Monoclinic CsRb3Co2O5 from first principles

The starting structure is that of Rb4Fe2O5 (C2/c), with Fe replaced by Co, and the Rb on one of its sites replaced by Cs.

Method
VASP relaxed the atoms and the lattice in PBE+U, with PBE PAW potentials (O, Co, Rb_sv, Cs_sv), a 520 eV cutoff, Gaussian smearing of 0.05 eV, U = 3.32 eV on Co d and 4×4×3 k-points along the computed cell's own vectors. r2SCAN was run once at that geometry, with no U, from the same starting spins. The spins are collinear and spin–orbit coupling is left out, so no moment has an orbital part. An atom's moment is the part within a sphere round it, so the atoms' moments needn't add up to the cell's. In a test, such moments on V to Ni lay typically 0.2 to 0.4 μB from measured ordered moments. In a test, a search of spin orders like the one below ended with antiparallel spins for three in four known antiferromagnets, and with parallel ones for seven in eight ferromagnets.

Computing times, on virtual CPUs of a shared server
Method | k-points | Work | Runs | Total CPU time
PBE+U (VASP) | 4×4×3 | 1 cell of 22 atoms, relaxed | 14 | 13 h
r2SCAN (VASP) | 4×4×3 | 1 cell of 22 atoms, fixed geometry | 1 | 7.7 h
A total includes any relaxation, mostly from another method's geometry, and further runs for band edges, spin states, other properties or references, whose cells and meshes can differ.

The PBE+U formation energy is against the pure elements, each relaxed by the same method but with no U on Co. It includes the fitted corrections of Wang et al. (2021) that the Materials Project uses: −0.687 eV for each O and −1.638 eV for each Co. In a test on known compounds, such values lay typically 0.05 eV per atom from measured enthalpies, and over 0.18 in one case of ten. It doesn't show whether the crystal is stable against other compounds.

Structure
The crystal is monoclinic (C2/c). Its 22-atom cell in fractional coordinates:
a, b, c = 9.621, 9.621, 7.417 Å; α, β, γ = 95.59°, 95.59°, 136.11°
O 0.3711 0.212 0.0304
O 0.9699 0.2705 0.1367
O 0.212 0.3711 0.5304
O 0.0301 0.7295 0.8633
O 0.2705 0.9699 0.6367
O 0.5 0 0
O 0.788 0.6289 0.4696
O 0.7295 0.0301 0.3633
O 0.6289 0.788 0.9696
O 0 0.5 0.5
Co 0.0037 0.3166 0.4085
Co 0.3166 0.0037 0.9085
Co 0.9963 0.6834 0.5915
Co 0.6834 0.9963 0.0915
Rb 0.5379 0.4621 0.75
Rb 0.4621 0.5379 0.25
Rb 0.8328 0.4649 0.1129
Rb 0.5351 0.1672 0.3871
Rb 0.4649 0.8328 0.6129
Rb 0.1672 0.5351 0.8871
Cs 0.9768 0.0232 0.75
Cs 0.0232 0.9768 0.25

Spin moments in μB, in the same order of atoms:
PBE+U: −0.32 0.30 0.32 −0.30 −0.30 0.00 −0.32 0.30 0.32 0.00 2.88 −2.88 −2.88 2.88 0.00 0.00 0.00 0.00 0.00 0.00 0.00 0.00
r2SCAN: −0.36 0.34 0.36 −0.34 −0.34 0.00 −0.36 0.34 0.36 0.00 2.81 −2.81 −2.81 2.81 0.00 0.00 0.00 0.00 0.00 0.00 0.00 0.00

Results
Property | Method and value
Net spin moment of the 22-atom cell | PBE+U gives 0.00 μB, r2SCAN gives 0.00 μB
Formation energy | PBE+U gives −1.517 eV/atom
Volume | PBE+U gives 20.89 Å³ per atom

In PBE+U the state given has antiparallel spins that cancel, and a gap at the computed k-points. Its spins started with sizes of 0.6 μB on Co. The crystal was first relaxed from a start with parallel spins, and two other patterns of signs were then tried at that geometry. The lower lay 95 meV per atom of Co below the first state, so it was relaxed in its turn and is the one given. The first had parallel spins, with a net moment of 16.00 μB for this cell. An order that wasn't tried may lie lower. The relaxation kept the symmetry of the atoms and their starting spins. Any distortions of under 0.02 Å were then averaged out.